Relaxed structures from a DFT study of As on Zr's site in ZrO2 (P21/c)

They can include metastable forms, forms that only their symmetry keeps from distorting, and reference structures, such as a clean host or a free molecule. Many lattices were held, and may come from another functional.

A supercell with the defect (1 As, 48 O and 23 Zr atoms, charge -1), relaxed in r2SCAN:
72
Lattice="6.0116 -5.229 -5.2649 6.0116 5.229 -5.2649 9.4467 0 5.2437" pbc="T T T"
As 13.287 0.307 -8.881
O 11.202 1.455 -7.865
O 11.725 -1.449 -7.721
O 13.726 0.918 -7.17
O 8.473 0.822 -7.04
Zr 10.267 -0.22 -6.813
Zr 15.483 -0.222 -6.758
Zr 7.316 -2.852 -6.38
Zr 7.314 2.425 -6.376
O 14.228 -1.716 -6.123
O 9.088 3.465 -6.091
O 9.06 -1.758 -6.048
O 16.08 1.272 -5.394
O 10.904 1.265 -5.322
O 6.176 3.849 -5.298
O 6.27 -1.279 -5.147
O 11.417 -1.264 -5.137
O 16.55 -1.266 -5.145
O 13.277 1.697 -4.52
O 8.11 -3.512 -4.425
O 8.071 1.801 -4.409
Zr 9.86 -2.368 -4.168
Zr 14.981 -2.404 -4.18
Zr 9.828 2.806 -4.178
Zr 14.978 2.844 -4.192
Zr 6.905 0.215 -3.754
Zr 12.074 0.224 -3.738
Zr 17.226 0.23 -3.725
O 8.664 -0.859 -3.466
O 13.796 -0.891 -3.463
O 18.924 -0.873 -3.457
O 8.762 4.485 -3.486
O 10.502 -3.865 -2.752
O 5.34 1.304 -2.766
O 15.623 1.358 -2.772
O 10.496 1.35 -2.748
O 16.11 -1.362 -2.532
O 5.871 -1.316 -2.527
O 10.985 -1.333 -2.527
O 10.968 3.882 -2.517
O 12.85 0.91 -1.855
O 12.813 -4.344 -1.845
O 2.515 0.857 -1.813
O 7.678 0.881 -1.827
Zr 4.246 -0.225 -1.551
Zr 9.394 -0.217 -1.542
Zr 14.56 -0.23 -1.534
Zr 6.429 -2.819 -1.112
Zr 11.66 -2.822 -1.115
Zr 6.47 2.384 -1.13
Zr 11.657 2.393 -1.103
O 8.203 -1.733 -0.838
O 13.332 -1.685 -0.819
O 13.28 3.57 -0.803
O 15.112 -3.839 -0.281
O 15.216 1.232 -0.134
O 4.912 1.264 -0.122
O 10.068 1.271 -0.141
O 5.399 -1.281 0.104
O 10.536 -1.267 0.083
O 12.383 -3.484 0.807
O 7.247 1.731 0.803
O 12.418 1.73 0.789
Zr 14.169 -2.454 1.097
Zr 14.16 2.879 1.079
Zr 6.059 0.226 1.524
Zr 11.239 0.208 1.492
O 7.765 -0.903 1.813
O 12.959 -0.895 1.798
O 9.661 1.331 2.448
O 10.136 -1.338 2.677
Zr 8.568 -0.214 3.738

A supercell with the defect (1 As, 96 O and 47 Zr atoms, charge -1), relaxed in r2SCAN:
144
Lattice="-4.2939 10.4579 -5.2507 -4.2939 -10.4579 -5.2507 -6.8705 0 10.5227" pbc="T T T"
As -7.316 0.311 -8.85
O -8.883 -1.451 -7.697
O -6.927 -4.349 -7.067
O -6.88 0.915 -7.138
Zr -10.322 -0.206 -6.795
Zr -8.13 -2.839 -6.361
Zr -8.17 2.414 -6.344
O -6.376 -1.716 -6.091
O -6.39 3.487 -6.071
O -4.636 -9.062 -5.503
O -4.538 -3.953 -5.368
O -4.522 1.258 -5.357
O -4.531 6.45 -5.362
O -9.699 1.262 -5.299
O -9.201 -1.265 -5.109
O -7.341 1.699 -4.476
O -7.358 -3.479 -4.422
O -7.355 6.966 -4.427
Zr -5.636 2.826 -4.154
Zr -5.599 8.104 -4.15
Zr -5.592 -7.673 -4.139
Zr -10.777 -2.383 -4.144
Zr -5.633 -2.393 -4.145
Zr -8.526 -5.017 -3.723
Zr -3.394 -5.007 -3.727
Zr -8.554 0.216 -3.712
Zr -3.376 0.221 -3.701
Zr -3.396 5.444 -3.735
Zr -8.538 5.46 -3.721
O -6.798 -6.101 -3.438
O -11.947 -0.853 -3.43
O -6.815 -0.875 -3.438
O -6.829 4.329 -3.434
O -4.969 6.524 -2.753
O -10.112 -3.882 -2.73
O -4.968 -3.872 -2.741
O -10.124 1.35 -2.704
O -4.978 1.343 -2.741
O -5.099 -8.993 -2.595
O -4.446 -6.527 -2.507
O -9.638 -1.342 -2.489
O -4.494 -1.341 -2.511
O -9.64 3.881 -2.495
O -4.483 3.875 -2.519
O -7.793 -4.362 -1.795
O -2.627 -4.342 -1.81
O -12.954 0.864 -1.781
O -7.789 0.878 -1.799
O -2.653 0.877 -1.809
O -7.79 6.095 -1.797
Zr -6.057 -5.449 -1.53
Zr -11.221 -0.213 -1.501
Zr -6.055 -0.217 -1.519
Zr -6.049 5.01 -1.527
Zr -8.972 -2.83 -1.095
Zr -3.816 -2.826 -1.088
Zr -8.97 2.397 -1.087
Zr -3.813 2.4 -1.096
Zr -8.962 7.632 -1.091
O -7.235 -6.971 -0.804
O -12.38 -1.762 -0.811
O -7.246 -1.747 -0.815
O -2.175 -1.678 -0.797
O -7.239 3.481 -0.812
O -2.121 3.528 -0.816
O -7.249 8.721 -0.796
O -5.403 -3.965 -0.104
O -10.558 -3.948 -0.097
O -10.546 1.272 -0.086
O -5.401 1.274 -0.113
O -10.542 6.497 -0.098
O -5.395 6.5 -0.111
O -10.063 -6.484 0.125
O -4.911 -6.505 0.12
O -10.061 -1.268 0.135
O -4.935 -1.266 0.122
O -10.054 3.965 0.137
O -4.918 3.969 0.116
O -8.228 -8.693 0.84
O -8.229 -3.485 0.833
O -8.224 1.75 0.84
O -3.083 1.76 0.83
O -8.223 6.987 0.843
O -13.39 -3.439 0.866
O -13.356 1.726 0.864
Zr -6.492 -7.629 1.122
Zr -11.632 -2.419 1.1
Zr -6.487 -2.401 1.111
Zr -6.481 2.837 1.107
Zr -11.606 2.856 1.13
Zr -9.402 -5.015 1.54
Zr -9.4 0.221 1.54
Zr -4.248 0.222 1.528
Zr -9.395 5.465 1.552
O -7.671 -6.098 1.83
O -7.671 -0.869 1.811
O -2.534 -0.857 1.809
O -12.694 -0.742 1.796
O -12.811 4.363 1.822
O -7.661 4.369 1.809
O -10.969 -3.883 2.523
O -5.825 -3.887 2.522
O -5.839 1.347 2.51
O -10.956 1.364 2.546
O -10.979 6.59 2.531
O -5.349 -1.354 2.741
O -5.336 3.881 2.743
O -10.467 9.124 2.708
O -10.499 -6.582 2.757
O -10.487 -1.353 2.774
O -10.485 3.894 2.759
O -8.65 -4.37 3.466
O -3.536 0.847 3.468
O -8.654 0.853 3.47
O -8.656 6.076 3.476
Zr -6.908 -0.217 3.732
Zr -6.917 5.018 3.73
Zr -12.082 -5.453 3.754
Zr -6.917 -5.458 3.752
Zr -11.993 -0.228 3.794
Zr -12.076 5.004 3.753
Zr -9.87 -8.076 4.159
Zr -9.819 -2.848 4.173
Zr -9.818 2.403 4.172
Zr -4.67 2.393 4.15
Zr -9.865 7.656 4.168
O -8.092 -1.747 4.441
O -8.079 3.468 4.429
O -8.1 -6.98 4.474
O -6.247 1.272 5.132
O -11.002 9.072 5.24
O -10.913 -6.483 5.387
O -10.907 -1.275 5.397
O -5.768 -1.264 5.358
O -10.92 3.931 5.385
O -9.072 -3.482 6.086
O -9.071 1.748 6.09
Zr -7.338 -2.387 6.365
Zr -7.335 2.833 6.363
Zr -5.103 0.216 6.773
O -8.524 -0.875 7.087
O -8.515 4.369 7.06
O -6.662 1.34 7.735
Zr -7.752 -0.212 9.024

A supercell with the defect (1 As, 48 O and 23 Zr atoms, charge -1), relaxed in HSE06:
72
Lattice="5.9601 -5.2327 -5.182 5.9601 5.2327 -5.182 9.4124 0 5.2144" pbc="T T T"
As 13.18 0.308 -8.725
O 11.132 1.459 -7.74
O 11.633 -1.458 -7.6
O 13.608 0.885 -7.01
O 8.391 0.802 -6.908
Zr 10.191 -0.214 -6.706
Zr 15.377 -0.219 -6.627
Zr 7.253 -2.847 -6.275
Zr 7.256 2.432 -6.271
O 9.006 -1.78 -5.967
O 14.15 -1.745 -6.026
O 9.035 3.444 -6.007
O 15.973 1.27 -5.264
O 10.831 1.267 -5.221
O 6.123 3.85 -5.215
O 6.214 -1.273 -5.072
O 11.337 -1.255 -5.048
O 16.444 -1.261 -5.036
O 13.166 1.739 -4.39
O 8.03 -3.481 -4.312
O 7.995 1.83 -4.305
Zr 9.793 -2.369 -4.088
Zr 14.884 -2.406 -4.08
Zr 9.759 2.81 -4.096
Zr 14.882 2.847 -4.09
Zr 6.858 0.214 -3.683
Zr 11.996 0.225 -3.652
Zr 17.12 0.23 -3.619
O 13.732 -0.852 -3.404
O 8.622 -0.829 -3.417
O 18.829 -0.84 -3.379
O 8.724 4.516 -3.435
O 10.438 -3.861 -2.674
O 5.303 1.307 -2.706
O 10.429 1.357 -2.673
O 15.531 1.368 -2.675
O 16.012 -1.364 -2.454
O 5.824 -1.318 -2.483
O 10.915 -1.336 -2.469
O 10.901 3.882 -2.458
O 2.476 0.835 -1.757
O 7.61 0.853 -1.752
O 12.75 0.877 -1.762
O 12.717 -4.378 -1.749
Zr 4.216 -0.217 -1.517
Zr 9.337 -0.212 -1.493
Zr 14.474 -0.223 -1.468
Zr 6.394 -2.811 -1.077
Zr 11.591 -2.82 -1.059
Zr 6.433 2.392 -1.094
Zr 11.587 2.398 -1.048
O 8.177 -1.764 -0.826
O 13.275 -1.716 -0.793
O 13.226 3.536 -0.78
O 15.03 -3.843 -0.209
O 15.135 1.231 -0.072
O 4.887 1.267 -0.095
O 10.009 1.27 -0.095
O 5.369 -1.273 0.115
O 10.479 -1.261 0.11
O 7.188 1.771 0.847
O 12.329 1.761 0.847
O 12.296 -3.452 0.865
Zr 14.089 -2.452 1.13
Zr 14.084 2.873 1.113
Zr 6.034 0.226 1.53
Zr 11.179 0.209 1.518
O 7.754 -0.862 1.791
O 12.908 -0.863 1.801
O 9.616 1.341 2.465
O 10.088 -1.339 2.676
Zr 8.534 -0.209 3.727

A supercell with the defect (1 As, 48 O and 23 Zr atoms, charge -1), relaxed in PBEsol:
72
Lattice="5.9911 -5.2155 -5.237 5.9911 5.2155 -5.237 9.3928 0 5.191" pbc="T T T"
As 13.175 0.294 -8.84
O 11.182 1.437 -7.843
O 11.712 -1.426 -7.702
O 13.659 0.893 -7.101
O 8.447 0.816 -6.993
Zr 10.237 -0.223 -6.781
Zr 15.418 -0.224 -6.743
Zr 7.29 -2.848 -6.342
Zr 7.289 2.414 -6.339
O 14.18 -1.729 -6.11
O 9.063 3.444 -6.078
O 9.035 -1.763 -6.04
O 16.004 1.27 -5.37
O 10.858 1.262 -5.304
O 6.179 3.862 -5.255
O 6.253 -1.265 -5.131
O 11.374 -1.257 -5.13
O 16.493 -1.259 -5.145
O 13.206 1.724 -4.478
O 8.061 -3.477 -4.396
O 8.037 1.805 -4.383
Zr 9.815 -2.362 -4.157
Zr 14.924 -2.387 -4.176
Zr 9.793 2.813 -4.164
Zr 6.876 0.226 -3.735
Zr 12.015 0.23 -3.73
Zr 17.146 0.238 -3.726
O 13.746 -0.863 -3.478
O 18.851 -0.853 -3.48
O 8.633 -0.839 -3.469
O 8.718 4.466 -3.481
O 15.549 1.359 -2.767
O 10.446 -3.854 -2.741
O 5.313 1.314 -2.744
O 10.443 1.351 -2.739
O 16.046 -1.355 -2.549
O 5.849 -1.315 -2.526
O 10.942 -1.332 -2.535
O 10.929 3.872 -2.528
O 12.746 -4.351 -1.83
O 2.501 0.843 -1.791
O 7.636 0.866 -1.809
O 12.779 0.886 -1.842
Zr 14.499 -0.231 -1.55
Zr 4.235 -0.227 -1.546
Zr 9.359 -0.22 -1.548
Zr 6.403 -2.816 -1.112
Zr 11.598 -2.82 -1.122
Zr 6.439 2.378 -1.127
Zr 11.597 2.384 -1.114
O 8.175 -1.742 -0.86
O 13.282 -1.702 -0.854
O 13.241 3.536 -0.841
O 15.04 -3.837 -0.284
O 15.136 1.239 -0.15
O 4.882 1.263 -0.121
O 10.014 1.269 -0.147
O 5.379 -1.269 0.088
O 10.495 -1.258 0.059
O 12.316 -3.454 0.798
O 12.35 1.747 0.78
O 7.202 1.75 0.806
Zr 14.096 2.877 1.045
Zr 8.929 -2.369 1.053
Zr 14.104 -2.432 1.061
Zr 6.023 0.233 1.505
Zr 11.178 0.219 1.465
O 12.902 -0.872 1.746
O 7.739 -0.872 1.769
O 9.604 1.334 2.428
O 10.089 -1.334 2.64
Zr 8.528 -0.212 3.695
